Relaxed structures: ScTaRu2

Superlattices of ScTaRu2 and ScNbRu2 were built with (001) interfaces. Each has n planes of Ta and then n of Nb, and n was varied. Each stands free: its atoms and lattice relaxed, so the two kinds of layer share one in-plane lattice. The two pure crystals are given unstrained, in the same structure.

ScNbRu2 (Fm-3m), relaxed in PBEsol:
{"group": "Fm-3m", "cell": {"a": 6.29}, "sites": [["Nb", "4a", 0, 0, 0], ["Ru", "8c", 0.25, 0.25, 0.25], ["Sc", "4b", 0, 0, 0.5]]}
